BaLuB2O6 (R-3)

BaLuB2O6 was derived from BaScB2O6 (R-3) by replacing Sc by Lu.

How was it computed?
The geometry is from PBEsol (our DFT code, 420 eV cutoff) under symmetry constraints. Values from the machine-learned potential SevenNet-0 follow a separate relaxation.

Computing times, on virtual CPUs of a shared AMD EPYC server
Method | k-points | One run
PBEsol (our DFT code) | 7×7×7 | 14 s on 1 CPU
r2SCAN (our DFT code) | 7×7×7 | 32 s on 1 CPU
OFR2 (VASP) | 7×7×7 | not given
SevenNet-0 | n/a | under 1 s on 1 CPU
One run is the wall time to compute the 10-atom cell from scratch, at fixed geometry with those k-points, plus any analysis of its bands, orbitals and charges, which differs between methods.

The density of states is a broadened average over interpolated bands, and can be 20% or more from the value at the Fermi level itself.

What does the calculation predict?
Property | PBEsol | SevenNet-0
Formation energy (eV/atom) | −2.763 | −2.829
Volume per atom (Å³) | 13.67 | 14.30
Bulk modulus (GPa) | 80 | 68
Density of states at E_F (states/eV per atom) | 0.78 | n/a
Shear modulus (GPa) | 29 | 25
Debye temperature from elasticity (K) | 331 | 308
Highest phonon at Γ (cm⁻¹) | 1236 | 1068

It has no band gap in PBEsol, and the states at the Fermi level are mainly O p. The hybrid HSE06 in the program VASP has no result, as it failed a test of convergence.

What is known of its stability?
At 0 K, PBEsol finds no imaginary vibration at the zone centre.

Where are the atoms?
The crystal is trigonal, R-3 (No. 148, hexagonal axes), with a = 5.203 Å, c = 17.498 Å. Its sites are B 6c (0, 0, 0.2405); O 18f (0.0679, 0.2906, 0.2419); Lu 3b (0, 0, 1/2); Ba 3a (0, 0, 0).